ZrFeNiPd3 (R3m)

ZrFeNiPd3 was built from ZrFeNi4 (F-43m) by replacing 75% of the Ni by Pd in an ordered pattern.

Structure relaxed by r2SCAN in the program VASP. Relaxed separately: PBEsol (VASP) and the machine-learned potential PET-OMat-S.

Computing times, on virtual CPUs of a shared Intel Xeon server
Method | k-points | One run
r2SCAN (VASP) | 10×10×10 | not given
r2SCAN (GPAW) | 10×10×10 | 11 min on 8 CPUs
PBEsol (VASP) | 10×10×10 | not given
r2SCAN-L (VASP) | 10×10×10 | not given
PET-OMat-S | n/a | under 1 s on 1 CPU
One run is the wall time to compute the 6-atom cell from scratch, at fixed geometry with those k-points, plus any analysis of its bands, orbitals and charges, which differs between methods.

A machine-learned potential finds that this structure, once disturbed, distorts and gains at least 36 meV per atom. The density of states is a broadened average over interpolated bands, and can be 20% or more from the value at the Fermi level itself. Bulk ZrFeNiPd3 was computed with parallel spins. At its relaxed geometry under PBEsol, one antiparallel start ends about 80 meV per magnetic atom higher, and no other order was tried.

The crystal is trigonal (R3m). Its primitive cell in POSCAR format:
ZrFeNiPd3
1.0
3.6739 -2.5979 -2.5979
0.1647 0 -4.9628
3.6739 2.5979 -2.5979
Fe Ni Pd Zr
1 1 3 1
Direct
0.7498 0.7507 0.7498
0.3759 0.8722 0.3759
0.3763 0.3737 0.8736
0.3763 0.3737 0.3763
0.8736 0.3737 0.3763
0.998 0.006 0.998

At 0 K, PET-OMat-S finds it unstable, with imaginary vibration at the zone centre (down to 85i cm⁻¹).

Property | Method and value
Formation energy (eV/atom) | r2SCAN gives −0.247, PBEsol gives −0.211, PET-OMat-S gives −0.228
Spin moment per atom (μB) | r2SCAN gives 0.61, PBEsol gives 0.56
Volume per atom (Å³) | r2SCAN gives 15.42, PBEsol gives 14.96, PET-OMat-S gives 15.65
Density of states within 0.4 eV of E_F (states/eV per atom) | r2SCAN gives 0.81, PBEsol gives 1.08

It has no band gap in r2SCAN, and the states at the Fermi level are mainly Fe d, Pd d and Ni d. PBEsol+DMFT in the program w2dynamics has no result, as its Monte Carlo chains stayed in different states.